Relaxed structures: WGeSi

In WGeSi, every W atom was replaced by Ti, Mo or Ta. Each began in the structure of WGeSi, and the atoms and the lattice relaxed within its symmetry.

WGeSi (P4/mmm), relaxed in r2SCAN (our DFT code):
{"group": "P4/mmm", "cell": {"a": 3.268, "c": 7.993}, "sites": [["Ge", "2h", 0.5, 0.5, 0.167], ["Si", "2g", 0, 0, 0.3401], ["W", "1a", 0, 0, 0], ["W", "1d", 0.5, 0.5, 0.5]]}

WGeSi (P4/mmm), relaxed in vdW-DF2 (VASP):
{"group": "P4/mmm", "cell": {"a": 3.37, "c": 8.289}, "sites": [["Ge", "2h", 0.5, 0.5, 0.1665], ["Si", "2g", 0, 0, 0.3433], ["W", "1a", 0, 0, 0], ["W", "1d", 0.5, 0.5, 0.5]]}

WGeSi (P4/mmm), relaxed in LAK (VASP):
{"group": "P4/mmm", "cell": {"a": 3.284, "c": 8.012}, "sites": [["Ge", "2h", 0.5, 0.5, 0.1672], ["Si", "2g", 0, 0, 0.3403], ["W", "1a", 0, 0, 0], ["W", "1d", 0.5, 0.5, 0.5]]}

TiGeSi (P4/mmm), unstable to distortion according to a learned potential, relaxed in r2SCAN (our DFT code):
{"group": "P4/mmm", "cell": {"a": 3.274, "c": 8.451}, "sites": [["Ge", "2h", 0.5, 0.5, 0.179], ["Si", "2g", 0, 0, 0.3455], ["Ti", "1a", 0, 0, 0], ["Ti", "1d", 0.5, 0.5, 0.5]]}

TiGeSi (P4/mmm), unstable to distortion according to a learned potential, relaxed in PBEsol (our DFT code):
{"group": "P4/mmm", "cell": {"a": 3.255, "c": 8.41}, "sites": [["Ge", "2h", 0.5, 0.5, 0.1758], ["Si", "2g", 0, 0, 0.3437], ["Ti", "1a", 0, 0, 0], ["Ti", "1d", 0.5, 0.5, 0.5]]}

TiGeSi (P4/mmm), unstable to distortion according to a learned potential, relaxed in vdW-DF2 (VASP):
{"group": "P4/mmm", "cell": {"a": 3.409, "c": 8.714}, "sites": [["Ge", "2h", 0.5, 0.5, 0.1735], ["Si", "2g", 0, 0, 0.3543], ["Ti", "1a", 0, 0, 0], ["Ti", "1d", 0.5, 0.5, 0.5]]}

TiGeSi (P4/mmm), unstable to distortion according to a learned potential, relaxed in LAK (VASP):
{"group": "P4/mmm", "cell": {"a": 3.288, "c": 8.509}, "sites": [["Ge", "2h", 0.5, 0.5, 0.1803], ["Si", "2g", 0, 0, 0.3448], ["Ti", "1a", 0, 0, 0], ["Ti", "1d", 0.5, 0.5, 0.5]]}

MoGeSi (P4/mmm), relaxed in vdW-DF2 (VASP):
{"group": "P4/mmm", "cell": {"a": 3.367, "c": 8.302}, "sites": [["Ge", "2h", 0.5, 0.5, 0.1658], ["Mo", "1a", 0, 0, 0], ["Mo", "1d", 0.5, 0.5, 0.5], ["Si", "2g", 0, 0, 0.3441]]}

MoGeSi (P4/mmm), relaxed in LAK (VASP):
{"group": "P4/mmm", "cell": {"a": 3.285, "c": 8.062}, "sites": [["Ge", "2h", 0.5, 0.5, 0.1667], ["Mo", "1a", 0, 0, 0], ["Mo", "1d", 0.5, 0.5, 0.5], ["Si", "2g", 0, 0, 0.341]]}

TaGeSi (P4/mmm), relaxed in r2SCAN (our DFT code):
{"group": "P4/mmm", "cell": {"a": 3.325, "c": 8.3}, "sites": [["Ge", "2h", 0.5, 0.5, 0.1706], ["Si", "2g", 0, 0, 0.3394], ["Ta", "1a", 0, 0, 0], ["Ta", "1d", 0.5, 0.5, 0.5]]}

TaGeSi (P4/mmm), relaxed in vdW-DF2 (VASP):
{"group": "P4/mmm", "cell": {"a": 3.438, "c": 8.557}, "sites": [["Ge", "2h", 0.5, 0.5, 0.1684], ["Si", "2g", 0, 0, 0.3441], ["Ta", "1a", 0, 0, 0], ["Ta", "1d", 0.5, 0.5, 0.5]]}

TaGeSi (P4/mmm), relaxed in LAK (VASP):
{"group": "P4/mmm", "cell": {"a": 3.351, "c": 8.353}, "sites": [["Ge", "2h", 0.5, 0.5, 0.1713], ["Si", "2g", 0, 0, 0.3392], ["Ta", "1a", 0, 0, 0], ["Ta", "1d", 0.5, 0.5, 0.5]]}

TiGeSi (P4/mmm), held on the lattice of WGeSi, relaxed in r2SCAN (our DFT code):
{"group": "P4/mmm", "cell": {"a": 3.268, "c": 7.993}, "sites": [["Ge", "2h", 0.5, 0.5, 0.1735], ["Si", "2g", 0, 0, 0.3417], ["Ti", "1a", 0, 0, 0], ["Ti", "1d", 0.5, 0.5, 0.5]]}

TiGeSi (P4/mmm), held on the lattice of WGeSi, relaxed in PBEsol (our DFT code):
{"group": "P4/mmm", "cell": {"a": 3.254, "c": 8.005}, "sites": [["Ge", "2h", 0.5, 0.5, 0.1723], ["Si", "2g", 0, 0, 0.3412], ["Ti", "1a", 0, 0, 0], ["Ti", "1d", 0.5, 0.5, 0.5]]}

TiGeSi (P4/mmm), held on the lattice of WGeSi, relaxed in vdW-DF2 (VASP):
{"group": "P4/mmm", "cell": {"a": 3.37, "c": 8.29}, "sites": [["Ge", "2h", 0.5, 0.5, 0.1719], ["Si", "2g", 0, 0, 0.3485], ["Ti", "1a", 0, 0, 0], ["Ti", "1d", 0.5, 0.5, 0.5]]}

TiGeSi (P4/mmm), held on the lattice of WGeSi, relaxed in LAK (VASP):
{"group": "P4/mmm", "cell": {"a": 3.284, "c": 8.012}, "sites": [["Ge", "2h", 0.5, 0.5, 0.1738], ["Si", "2g", 0, 0, 0.3408], ["Ti", "1a", 0, 0, 0], ["Ti", "1d", 0.5, 0.5, 0.5]]}
